Relaxed structures: InAs

Hydrostatic pressure was applied to InAs. The atoms and the lattice relaxed at each pressure.

InAs (F-43m), relaxed in PBEsol (Quantum ESPRESSO):
{"group": "F-43m", "cell": {"a": 6.088}, "sites": [["As", "4a", 0, 0, 0], ["In", "4d", 0.25, 0.25, 0.75]]}

InAs (F-43m), at 1.5 GPa, relaxed in PBEsol (Quantum ESPRESSO):
{"group": "F-43m", "cell": {"a": 6.037}, "sites": [["As", "4a", 0, 0, 0], ["In", "4d", 0.25, 0.25, 0.75]]}

InAs (F-43m), at 1.5 GPa, relaxed in SCAN (VASP):
{"group": "F-43m", "cell": {"a": 6.04}, "sites": [["As", "4a", 0, 0, 0], ["In", "4d", 0.25, 0.25, 0.75]]}

InAs (F-43m), at 1.5 GPa, relaxed in LDA (CP2K):
{"group": "F-43m", "cell": {"a": 6.0}, "sites": [["As", "4a", 0, 0, 0], ["In", "4d", 0.25, 0.25, 0.75]]}

InAs (F-43m), at 3 GPa, relaxed in PBEsol (Quantum ESPRESSO):
{"group": "F-43m", "cell": {"a": 5.992}, "sites": [["As", "4a", 0, 0, 0], ["In", "4d", 0.25, 0.25, 0.75]]}

InAs (F-43m), at 3 GPa, relaxed in SCAN (VASP):
{"group": "F-43m", "cell": {"a": 5.996}, "sites": [["As", "4a", 0, 0, 0], ["In", "4d", 0.25, 0.25, 0.75]]}

InAs (F-43m), at 3 GPa, relaxed in LDA (CP2K):
{"group": "F-43m", "cell": {"a": 5.957}, "sites": [["As", "4a", 0, 0, 0], ["In", "4d", 0.25, 0.25, 0.75]]}

InAs (F-43m), at 4.5 GPa, relaxed in PBEsol (Quantum ESPRESSO):
{"group": "F-43m", "cell": {"a": 5.951}, "sites": [["As", "4a", 0, 0, 0], ["In", "4d", 0.25, 0.25, 0.75]]}

InAs (F-43m), at 4.5 GPa, relaxed in PBE (VASP):
{"group": "F-43m", "cell": {"a": 6.032}, "sites": [["As", "4a", 0, 0, 0], ["In", "4d", 0.25, 0.25, 0.75]]}

InAs (F-43m), at 4.5 GPa, relaxed in SCAN (VASP):
{"group": "F-43m", "cell": {"a": 5.956}, "sites": [["As", "4a", 0, 0, 0], ["In", "4d", 0.25, 0.25, 0.75]]}

InAs (F-43m), at 4.5 GPa, relaxed in LDA (CP2K):
{"group": "F-43m", "cell": {"a": 5.918}, "sites": [["As", "4a", 0, 0, 0], ["In", "4d", 0.25, 0.25, 0.75]]}
